Relaxed structures: Ga7AlP2Sb6

The amount of Sn in Ga7AlP2Sb6 was varied, by putting it in place of one Ga atom (site 1 of 7) in cells of 64 and 16 atoms. In each cell the atoms and the lattice relaxed.

Ga7AlP2Sb6 (R3m), relaxed in BEEF-vdW (VASP):
{"group": "R3m", "cell": {"a": 4.303, "c": 84.208}, "sites": [["Al", "3a", 0, 0, 0.5054], ["Ga", "3a", 0, 0, 0.1286], ["Ga", "3a", 0, 0, 0.2448], ["Ga", "3a", 0, 0, 0.3751], ["Ga", "3a", 0, 0, 0.6215], ["Ga", "3a", 0, 0, 0.7519], ["Ga", "3a", 0, 0, 0.875], ["Ga", "3a", 0, 0, 0.9983], ["P", "3a", 0, 0, 0.5336], ["P", "3a", 0, 0, 0.9036], ["Sb", "3a", 0, 0, 0.0303], ["Sb", "3a", 0, 0, 0.1605], ["Sb", "3a", 0, 0, 0.277], ["Sb", "3a", 0, 0, 0.4071], ["Sb", "3a", 0, 0, 0.6536], ["Sb", "3a", 0, 0, 0.7838]]}

Ga7AlP2Sb6 (R3m), relaxed in HSE06 (our DFT code):
{"group": "R3m", "cell": {"a": 4.234, "c": 82.773}, "sites": [["Al", "3a", 0, 0, 0.5049], ["Ga", "3a", 0, 0, 0.1281], ["Ga", "3a", 0, 0, 0.2453], ["Ga", "3a", 0, 0, 0.375], ["Ga", "3a", 0, 0, 0.6219], ["Ga", "3a", 0, 0, 0.7516], ["Ga", "3a", 0, 0, 0.875], ["Ga", "3a", 0, 0, 0.9985], ["P", "3a", 0, 0, 0.5335], ["P", "3a", 0, 0, 0.9038], ["Sb", "3a", 0, 0, 0.0304], ["Sb", "3a", 0, 0, 0.16], ["Sb", "3a", 0, 0, 0.2774], ["Sb", "3a", 0, 0, 0.407], ["Sb", "3a", 0, 0, 0.6539], ["Sb", "3a", 0, 0, 0.7835]]}

Sn substituting for Ga (site 1 of 7) in Ga7AlP2Sb6 (R3m), 3.57% Sn, relaxed in r2SCAN (our DFT code):
64
Lattice="8.4911 0.0001 0.0001 -4.2456 -7.3534 -0.0001 4.2453 2.451 -27.6774" pbc="T T T"
Sn 4.245 -4.902 -27.571
Ga 8.491 -4.871 -27.583
Ga 6.396 -1.241 -27.583
Ga 10.587 -1.241 -27.583
Sb 8.491 -2.451 -26.582
Sb 4.246 -2.318 -26.532
Sb 6.252 1.159 -26.532
Sb 10.729 1.159 -26.532
Ga 8.492 -2.451 -23.914
Ga 4.246 -2.447 -23.861
Ga 6.365 1.224 -23.861
Ga 10.618 1.224 -23.861
Sb 2.115 -3.672 -22.973
Sb 6.377 -3.672 -22.973
Sb 8.492 -0.009 -22.973
Sb 4.246 0 -22.94
Ga 2.123 -3.676 -20.286
Ga 6.369 -3.676 -20.286
Ga 4.246 0 -20.268
Ga 8.492 0 -20.286
P 0 -4.902 -19.656
P 4.246 -4.902 -19.663
P 2.123 -1.225 -19.656
P 6.369 -1.225 -19.656
Ga 0 -4.901 -17.277
Ga 4.246 -4.902 -17.281
Ga 2.122 -1.226 -17.277
Ga 6.369 -1.226 -17.277
P 4.245 -2.452 -16.626
P 8.491 -2.451 -16.626
P 6.369 1.226 -16.626
P 10.613 1.226 -16.626
Al 4.245 -2.451 -14.261
Al 8.49 -2.451 -14.263
Al 6.368 1.225 -14.261
Al 10.613 1.225 -14.261
Sb 2.121 -3.676 -13.309
Sb 6.369 -3.676 -13.309
Sb 4.245 0 -13.304
Sb 8.49 -0.002 -13.309
Ga 2.119 -3.675 -10.672
Ga 6.371 -3.675 -10.672
Ga 4.245 0 -10.664
Ga 8.49 -0.004 -10.672
Sb 4.245 -4.903 -9.758
Sb -0.001 -4.902 -9.735
Sb 2.121 -1.226 -9.735
Sb 6.368 -1.226 -9.735
Ga 0 -4.9 -7.093
Ga 4.245 -4.902 -7.126
Ga 2.12 -1.227 -7.093
Ga 6.37 -1.227 -7.093
Sb -2.131 -6.124 -6.173
Sb 2.13 -6.123 -6.173
Sb 0 -2.451 -6.152
Sb 4.245 -2.46 -6.173
Ga -2.163 -6.105 -3.533
Ga 2.162 -6.105 -3.533
Ga 0 -2.451 -3.51
Ga 4.245 -2.497 -3.533
Sb 4.245 0 -2.719
Sb 2.116 -3.673 -2.552
Sb 6.375 -3.673 -2.552
Sb 8.491 -0.008 -2.552

Sn substituting for Ga (site 1 of 7) in Ga7AlP2Sb6 (R3m), 3.57% Sn, relaxed in PBEsol (our DFT code):
64
Lattice="8.4607 0.0004 0 -4.2307 -7.327 0 4.2305 2.4425 -27.5774" pbc="T T T"
Sn 4.23 -4.884 -27.465
Ga 8.461 -4.85 -27.482
Ga 6.375 -1.238 -27.482
Ga 10.547 -1.238 -27.482
Sb 8.461 -2.442 -26.477
Sb 4.231 -2.304 -26.429
Sb 6.226 1.152 -26.428
Sb 10.696 1.153 -26.429
Ga 4.23 -2.439 -23.772
Ga 8.461 -2.442 -23.822
Ga 6.343 1.22 -23.772
Ga 10.579 1.22 -23.772
Sb 2.107 -3.658 -22.883
Sb 6.354 -3.658 -22.883
Sb 4.231 0 -22.853
Sb 8.461 -0.009 -22.883
Ga 2.114 -3.663 -20.207
Ga 6.345 -3.663 -20.207
Ga 4.23 0 -20.19
Ga 8.46 0 -20.207
P -0.001 -4.885 -19.59
P 4.23 -4.885 -19.596
P 2.114 -1.221 -19.59
P 6.345 -1.221 -19.59
Ga -0.001 -4.884 -17.214
Ga 4.229 -4.885 -17.217
Ga 2.113 -1.222 -17.214
Ga 6.346 -1.222 -17.214
P 4.23 -2.443 -16.58
P 8.46 -2.442 -16.58
P 6.345 1.221 -16.58
P 10.575 1.222 -16.58
Al 4.229 -2.443 -14.217
Al 8.46 -2.442 -14.22
Al 6.345 1.221 -14.217
Al 10.575 1.221 -14.217
Sb 2.113 -3.663 -13.264
Sb 6.346 -3.663 -13.264
Sb 4.229 0 -13.258
Sb 8.46 -0.002 -13.264
Ga 2.111 -3.661 -10.635
Ga 6.349 -3.661 -10.635
Ga 4.23 0 -10.628
Ga 8.461 -0.004 -10.635
Sb 0 -4.884 -9.701
Sb 4.23 -4.885 -9.725
Sb 2.115 -1.221 -9.701
Sb 6.346 -1.221 -9.701
Ga 0.001 -4.882 -7.068
Ga 4.231 -4.884 -7.101
Ga 2.115 -1.221 -7.068
Ga 6.348 -1.221 -7.068
Sb -2.122 -6.101 -6.149
Sb 2.124 -6.101 -6.149
Sb 4.231 -2.45 -6.149
Sb 0.001 -2.442 -6.131
Ga -2.155 -6.082 -3.517
Ga 2.156 -6.082 -3.517
Ga 4.231 -2.488 -3.517
Ga 0.001 -2.442 -3.498
Sb 4.232 0.001 -2.706
Sb 2.108 -3.658 -2.54
Sb 6.354 -3.658 -2.54
Sb 8.462 -0.008 -2.54

Sn substituting for Ga (site 1 of 7) in Ga7AlP2Sb6 (R3m), 14.3% Sn, relaxed in r2SCAN (our DFT code):
16
Lattice="4.189 -0.0003 0.1533 2.0942 3.6279 0.1533 1.0335 -1.8221 28.5211" pbc="T T T"
Sb 5.067 2.926 1.699
Ga 4.977 2.873 4.332
Sb 2.848 1.644 5.188
Ga 2.752 1.589 7.848
P 4.823 0.366 8.569
Ga 4.737 0.316 10.935
P 4.712 2.721 11.676
Al 4.626 2.671 14.038
Sb 2.497 1.442 14.926
Ga 2.399 1.385 17.557
Sb 4.459 0.156 18.575
Ga 4.363 0.1 21.214
Sb 2.234 -1.129 22.088
Ga 2.136 -1.186 24.732
Sb 6.287 1.211 26.053
Sn 1.969 -1.282 28.435

Sn substituting for Ga (site 1 of 7) in Ga7AlP2Sb6 (R3m), 14.3% Sn, relaxed in PBEsol (our DFT code):
16
Lattice="4.1623 -0.0017 0.1536 2.0797 3.6056 0.1536 1.0338 -1.808 28.4063" pbc="T T T"
Sb 5.052 2.917 1.673
Ga 4.957 2.862 4.294
Sb 2.84 1.64 5.163
Ga 2.741 1.582 7.817
P 4.798 0.365 8.521
Ga 4.71 0.315 10.886
P 4.685 2.705 11.607
Al 4.596 2.654 13.964
Sb 2.478 1.431 14.872
Ga 2.381 1.375 17.491
Sb 4.427 0.151 18.519
Ga 4.33 0.095 21.15
Sb 2.213 -1.127 22.028
Ga 2.117 -1.182 24.664
Sb 6.236 1.196 26.019
Sn 1.985 -1.259 28.258

Sn substituting for Ga (site 1 of 7) in Ga7AlP2Sb6 (R3m), 14.3% Sn, relaxed in BEEF-vdW (VASP):
16
Lattice="4.2595 -0.0013 0.1581 2.1287 3.6895 0.1581 1.0649 -1.8457 29.0515" pbc="T T T"
Sb 5.167 2.983 1.759
Ga 5.078 2.932 4.443
Sb 2.912 1.681 5.319
Ga 2.814 1.625 8.035
P 4.919 0.379 8.759
Ga 4.829 0.328 11.159
P 4.802 2.772 11.903
Al 4.71 2.72 14.274
Sb 2.544 1.469 15.164
Ga 2.436 1.406 17.842
Sb 4.529 0.154 18.893
Ga 4.43 0.097 21.587
Sb 2.264 -1.153 22.48
Ga 2.168 -1.209 25.181
Sb 6.385 1.226 26.541
Sn 2.032 -1.287 28.985

Sn substituting for Ga (site 1 of 7) in Ga7AlP2Sb6 (R3m), 14.3% Sn, relaxed in HSE06 (our DFT code):
16
Lattice="4.1954 0.0006 0.1536 2.0982 3.6331 0.1536 1.0387 -1.822 28.463" pbc="T T T"
Sb 5.086 2.936 1.67
Ga 4.987 2.879 4.315
Sb 2.856 1.649 5.16
Ga 2.759 1.593 7.823
P 4.832 0.368 8.545
Ga 4.745 0.318 10.921
P 4.72 2.725 11.655
Al 4.633 2.675 14.02
Sb 2.5 1.444 14.895
Ga 2.404 1.388 17.531
Sb 4.467 0.157 18.54
Ga 4.371 0.102 21.182
Sb 2.239 -1.129 22.053
Ga 2.139 -1.187 24.703
Sb 6.298 1.214 26.022
Sn 1.983 -1.277 28.356
